Relaxed structures: HgIn2Te4

In HgIn2Te4, every In atom was replaced by Al or Ga. Each began in the structure of HgIn2Te4, and the atoms and the lattice relaxed within its symmetry.

HgIn2Te4 (I-4), relaxed in PBEsol (VASP):
{"group": "I-4", "cell": {"a": 6.236, "c": 12.403}, "sites": [["Hg", "2a", 0, 0, 0], ["In", "2b", 0, 0, 0.5], ["In", "2d", 0, 0.5, 0.75], ["Te", "8g", 0.2184, 0.2783, 0.3601]]}

HgIn2Te4 (I-4), relaxed in PBE (Quantum ESPRESSO):
{"group": "I-4", "cell": {"a": 6.401, "c": 12.666}, "sites": [["Hg", "2a", 0, 0, 0], ["In", "2b", 0, 0, 0.5], ["In", "2d", 0, 0.5, 0.75], ["Te", "8g", 0.2229, 0.2711, 0.3618]]}

HgGa2Te4 (I-4), relaxed in PBE (Quantum ESPRESSO):
{"group": "I-4", "cell": {"a": 6.255, "c": 12.01}, "sites": [["Ga", "2b", 0, 0, 0.5], ["Ga", "2d", 0, 0.5, 0.75], ["Hg", "2a", 0, 0, 0], ["Te", "8g", 0.2225, 0.2483, 0.3607]]}

HgGa2Te4 (I-4), held on the lattice of HgIn2Te4, relaxed in PBEsol (VASP):
{"group": "I-4", "cell": {"a": 6.236, "c": 12.403}, "sites": [["Ga", "2b", 0, 0, 0.5], ["Ga", "2d", 0, 0.5, 0.75], ["Hg", "2a", 0, 0, 0], ["Te", "8g", 0.2286, 0.2439, 0.3646]]}

HgGa2Te4 (I-4), held on the lattice of HgIn2Te4, relaxed in PBE (Quantum ESPRESSO):
{"group": "I-4", "cell": {"a": 6.402, "c": 12.668}, "sites": [["Ga", "2b", 0, 0, 0.5], ["Ga", "2d", 0, 0.5, 0.75], ["Hg", "2a", 0, 0, 0], ["Te", "8g", 0.232, 0.2378, 0.366]]}
